Crystal record: Sb2RuFeO6 (C2/m)

Sb2RuFeO6 was built from Bi2RuFeO6 (C2/m; itself made from BiFeO3 by substitution) by replacing Bi by Sb.

How was it computed?
Structure relaxed by PBE in the program VASP. Also run on that structure: the hybrid HSE03 (VASP) and r2SCAN (VASP). Relaxed separately: the machine-learned potential MACE-MPA-0.

Computing times, on virtual CPUs of a shared server
Method | k-points | One run
PBE (VASP) | 8×8×4 | 4.1 min on 8 CPUs
r2SCAN (VASP) | 8×8×4 | 6 min on 8 CPUs
HSE03 (VASP) | 5×5×2 | 24 min on 16 CPUs
MACE-MPA-0 | n/a | under 1 s on 1 CPU
One run is the wall time to compute the 10-atom cell from scratch, at fixed geometry with those k-points, plus any analysis of its bands, orbitals and charges, which differs between methods.

A machine-learned potential finds that this structure, once disturbed, distorts and gains at least 197 meV per atom. The density of states is a broadened average over interpolated bands, and can be 20% or more from the value at the Fermi level itself. The spins were started parallel, and another order may lie lower.

Where are the atoms?
Monoclinic, C2/m (No. 12), with a = 5.912 Å, b = 5.381 Å, c = 8.063 Å, β = 90.2°
O 4f (1/4, 1/4, 1/2), 4i (0.532, 0, 0.251), 4e (1/4, 1/4, 0)
Fe 2b (0, 1/2, 0)
Ru 2d (0, 1/2, 1/2)
Sb 4i (0.129, 0, 0.774)

What does the calculation predict?
Formation energy (eV/atom): PBE gives −0.874
Spin moment per atom (μB): PBE gives 0.50, HSE03 gives 0.60, r2SCAN gives 0.60
Volume per atom (Å³): PBE gives 12.83, MACE-MPA-0 gives 13.10
Density of states at E_F (states/eV per atom): PBE gives 0.61, r2SCAN gives 0.34

It has no band gap in PBE, and the states at the Fermi level are mainly Fe d and Ru d.

What is known of its stability?
At 0 K, MACE-MPA-0 finds it unstable, with imaginary vibration at the zone centre (down to 287i cm⁻¹).